Relaxed structures: YSc2Pd3

Biaxial strain was applied to YSc2Pd3 in the (001) plane. Positive strain is tensile. The atoms and the rest of the lattice relaxed, so that the only stress is the imposed one.

YSc2Pd3 (P4/mmm), -1.6% biaxial strain in the (001) plane, relaxed in r2SCAN (VASP):
{"group": "P4/mmm", "cell": {"a": 3.29, "c": 10.371}, "sites": [["Pd", "1d", 0.5, 0.5, 0.5], ["Pd", "2h", 0.5, 0.5, 0.1899], ["Sc", "2g", 0, 0, 0.34], ["Y", "1a", 0, 0, 0]]}

YSc2Pd3 (P4/mmm), -1.6% biaxial strain in the (001) plane, relaxed in PBEsol (VASP):
{"group": "P4/mmm", "cell": {"a": 3.255, "c": 10.28}, "sites": [["Pd", "1d", 0.5, 0.5, 0.5], ["Pd", "2h", 0.5, 0.5, 0.1894], ["Sc", "2g", 0, 0, 0.3399], ["Y", "1a", 0, 0, 0]]}

YSc2Pd3 (P4/mmm), -0.8% biaxial strain in the (001) plane, relaxed in r2SCAN (VASP):
{"group": "P4/mmm", "cell": {"a": 3.317, "c": 10.297}, "sites": [["Pd", "1d", 0.5, 0.5, 0.5], ["Pd", "2h", 0.5, 0.5, 0.1897], ["Sc", "2g", 0, 0, 0.3399], ["Y", "1a", 0, 0, 0]]}

YSc2Pd3 (P4/mmm), -0.8% biaxial strain in the (001) plane, relaxed in PBEsol (VASP):
{"group": "P4/mmm", "cell": {"a": 3.281, "c": 10.208}, "sites": [["Pd", "1d", 0.5, 0.5, 0.5], ["Pd", "2h", 0.5, 0.5, 0.1893], ["Sc", "2g", 0, 0, 0.3398], ["Y", "1a", 0, 0, 0]]}

YSc2Pd3 (P4/mmm), +0.8% biaxial strain in the (001) plane, relaxed in r2SCAN (VASP):
{"group": "P4/mmm", "cell": {"a": 3.37, "c": 10.161}, "sites": [["Pd", "1d", 0.5, 0.5, 0.5], ["Pd", "2h", 0.5, 0.5, 0.1894], ["Sc", "2g", 0, 0, 0.3396], ["Y", "1a", 0, 0, 0]]}

YSc2Pd3 (P4/mmm), +0.8% biaxial strain in the (001) plane, relaxed in PBEsol (VASP):
{"group": "P4/mmm", "cell": {"a": 3.334, "c": 10.07}, "sites": [["Pd", "1d", 0.5, 0.5, 0.5], ["Pd", "2h", 0.5, 0.5, 0.1891], ["Sc", "2g", 0, 0, 0.3396], ["Y", "1a", 0, 0, 0]]}

YSc2Pd3 (P4/mmm), +1.6% biaxial strain in the (001) plane, relaxed in r2SCAN (VASP):
{"group": "P4/mmm", "cell": {"a": 3.397, "c": 10.099}, "sites": [["Pd", "1d", 0.5, 0.5, 0.5], ["Pd", "2h", 0.5, 0.5, 0.1895], ["Sc", "2g", 0, 0, 0.3395], ["Y", "1a", 0, 0, 0]]}

YSc2Pd3 (P4/mmm), +1.6% biaxial strain in the (001) plane, relaxed in PBEsol (VASP):
{"group": "P4/mmm", "cell": {"a": 3.361, "c": 10.003}, "sites": [["Pd", "1d", 0.5, 0.5, 0.5], ["Pd", "2h", 0.5, 0.5, 0.1892], ["Sc", "2g", 0, 0, 0.3395], ["Y", "1a", 0, 0, 0]]}

YSc2Pd3 (P4/mmm), +1.6% biaxial strain in the (001) plane, other dimensions held, relaxed in r2SCAN (VASP):
{"group": "P4/mmm", "cell": {"a": 3.397, "c": 10.225}, "sites": [["Pd", "1d", 0.5, 0.5, 0.5], ["Pd", "2h", 0.5, 0.5, 0.1899], ["Sc", "2g", 0, 0, 0.3396], ["Y", "1a", 0, 0, 0]]}

YSc2Pd3 (P4/mmm), +1.6% biaxial strain in the (001) plane, other dimensions held, relaxed in PBEsol (VASP):
{"group": "P4/mmm", "cell": {"a": 3.361, "c": 10.138}, "sites": [["Pd", "1d", 0.5, 0.5, 0.5], ["Pd", "2h", 0.5, 0.5, 0.1895], ["Sc", "2g", 0, 0, 0.3396], ["Y", "1a", 0, 0, 0]]}
